Relaxed structures: CdSnO2

In CdSnO2, every Sn atom was replaced by Zn or Pb. Each began in the structure of CdSnO2, and the atoms and the lattice relaxed within its symmetry.

CdSnO2 (P21/m), unstable to distortion according to a learned potential, relaxed in PBE+D3(BJ) (VASP):
{"group": "P2_1/m", "cell": {"a": 5.092, "b": 3.518, "c": 7.798, "beta": 100.04}, "sites": [["Cd", "2e", 0.446, 0.25, 0.6759], ["O", "2e", 0.1512, 0.75, 0.1021], ["O", "2e", 0.3008, 0.25, 0.3849], ["Sn", "2e", 0.0308, 0.75, 0.8102]]}

CdPbO2 (P21/m), relaxed in PBE+D3(BJ) (VASP):
{"group": "P2_1/m", "cell": {"a": 5.424, "b": 3.955, "c": 7.119, "beta": 95.36}, "sites": [["Cd", "2e", 0.4249, 0.75, 0.3348], ["O", "2e", 0.1091, 0.75, 0.1237], ["O", "2e", 0.2737, 0.25, 0.4316], ["Pb", "2e", 0.0827, 0.75, 0.7853]]}

CdPbO2 (P21/m), held on the lattice of CdSnO2, relaxed in PBE+D3(BJ) (VASP):
{"group": "P2_1/m", "cell": {"a": 5.092, "b": 3.518, "c": 7.799, "beta": 100.05}, "sites": [["Cd", "2e", 0.4842, 0.75, 0.3303], ["O", "2e", 0.144, 0.75, 0.1147], ["O", "2e", 0.2596, 0.25, 0.4152], ["Pb", "2e", 0.0871, 0.75, 0.8043]]}
